Relaxed structures: CoAgAl2

Hydrostatic pressure was applied to CoAgAl2. The atoms and the lattice relaxed at each pressure.

CoAgAl2 (Fm-3m), relaxed in AM05 (Quantum ESPRESSO):
{"group": "Fm-3m", "cell": {"a": 5.993}, "sites": [["Ag", "4b", 0, 0, 0.5], ["Al", "8c", 0.25, 0.25, 0.25], ["Co", "4a", 0, 0, 0]]}

CoAgAl2 (Fm-3m), at 2.5 GPa, relaxed in r2SCAN (VASP):
{"group": "Fm-3m", "cell": {"a": 5.979}, "sites": [["Ag", "4b", 0, 0, 0.5], ["Al", "8c", 0.25, 0.25, 0.25], ["Co", "4a", 0, 0, 0]]}

CoAgAl2 (Fm-3m), at 2.5 GPa, relaxed in PBEsol (VASP):
{"group": "Fm-3m", "cell": {"a": 5.968}, "sites": [["Ag", "4b", 0, 0, 0.5], ["Al", "8c", 0.25, 0.25, 0.25], ["Co", "4a", 0, 0, 0]]}

CoAgAl2 (Fm-3m), at 5 GPa, relaxed in r2SCAN (VASP):
{"group": "Fm-3m", "cell": {"a": 5.949}, "sites": [["Ag", "4b", 0, 0, 0.5], ["Al", "8c", 0.25, 0.25, 0.25], ["Co", "4a", 0, 0, 0]]}

CoAgAl2 (Fm-3m), at 5 GPa, relaxed in PBEsol (VASP):
{"group": "Fm-3m", "cell": {"a": 5.938}, "sites": [["Ag", "4b", 0, 0, 0.5], ["Al", "8c", 0.25, 0.25, 0.25], ["Co", "4a", 0, 0, 0]]}

CoAgAl2 (Fm-3m), at 7.5 GPa, relaxed in r2SCAN (VASP):
{"group": "Fm-3m", "cell": {"a": 5.921}, "sites": [["Ag", "4b", 0, 0, 0.5], ["Al", "8c", 0.25, 0.25, 0.25], ["Co", "4a", 0, 0, 0]]}

CoAgAl2 (Fm-3m), at 7.5 GPa, relaxed in PBEsol (VASP):
{"group": "Fm-3m", "cell": {"a": 5.91}, "sites": [["Ag", "4b", 0, 0, 0.5], ["Al", "8c", 0.25, 0.25, 0.25], ["Co", "4a", 0, 0, 0]]}

CoAgAl2 (Fm-3m), at 10 GPa, relaxed in r2SCAN (VASP):
{"group": "Fm-3m", "cell": {"a": 5.895}, "sites": [["Ag", "4b", 0, 0, 0.5], ["Al", "8c", 0.25, 0.25, 0.25], ["Co", "4a", 0, 0, 0]]}

CoAgAl2 (Fm-3m), at 10 GPa, relaxed in PBEsol (VASP):
{"group": "Fm-3m", "cell": {"a": 5.883}, "sites": [["Ag", "4b", 0, 0, 0.5], ["Al", "8c", 0.25, 0.25, 0.25], ["Co", "4a", 0, 0, 0]]}

CoAgAl2 (Fm-3m), at 10 GPa, relaxed in AM05 (Quantum ESPRESSO):
{"group": "Fm-3m", "cell": {"a": 5.878}, "sites": [["Ag", "4b", 0, 0, 0.5], ["Al", "8c", 0.25, 0.25, 0.25], ["Co", "4a", 0, 0, 0]]}
